Relaxed structures: CrMnB2

One point defect at a time was put into CrMnB2: Cr vacancy; Mn-on-Cr antisite. The perfect cell has 24 atoms. Its lattice was held, and the atoms relaxed.

CrMnB2 (Amm2), spin-polarized, relaxed in PBEsol (VASP):
{"group": "Amm2", "cell": {"a": 2.911, "b": 2.918, "c": 7.633}, "sites": [["B", "2a", 0, 0, 0.433], ["B", "2b", 0.5, 0, 0.5686], ["Cr", "2b", 0.5, 0, 0.8559], ["Mn", "2a", 0, 0, 0.1425]]}

A neutral Cr vacancy in CrMnB2 (Amm2), 24-atom cell, spin-polarized, relaxed in PBEsol (VASP):
{"group": "Imm2", "cell": {"a": 5.822, "b": 8.754, "c": 7.633}, "sites": [["B", "2a", 0, 0, 0.8223], ["B", "2b", 0, 0.5, 0.3199], ["B", "4c", 0.2487, 0.5, 0.1868], ["B", "4d", 0, 0.1641, 0.3173], ["B", "4d", 0, 0.3338, 0.814], ["B", "8e", 0.2447, 0.3384, 0.6805], ["Cr", "2a", 0, 0, 0.1054], ["Cr", "4d", 0, 0.166, 0.6078], ["Cr", "4d", 0, 0.3311, 0.1067], ["Mn", "4c", 0.2418, 0.5, 0.8912], ["Mn", "8e", 0.2452, 0.331, 0.3942]]}

A neutral Mn-on-Cr antisite in CrMnB2 (Amm2), 24-atom cell, spin-polarized, relaxed in PBEsol (VASP):
{"group": "Imm2", "cell": {"a": 5.822, "b": 8.754, "c": 7.633}, "sites": [["B", "2a", 0, 0, 0.8188], ["B", "2b", 0, 0.5, 0.3214], ["B", "4c", 0.2496, 0.5, 0.1841], ["B", "4d", 0, 0.1663, 0.3179], ["B", "4d", 0, 0.3335, 0.8182], ["B", "8e", 0.2493, 0.3339, 0.6822], ["Cr", "2a", 0, 0, 0.1051], ["Cr", "4d", 0, 0.1656, 0.6059], ["Cr", "4d", 0, 0.3336, 0.1064], ["Mn", "2b", 0, 0.5, 0.6069], ["Mn", "4c", 0.2497, 0.5, 0.8923], ["Mn", "8e", 0.2494, 0.1678, 0.8923]]}
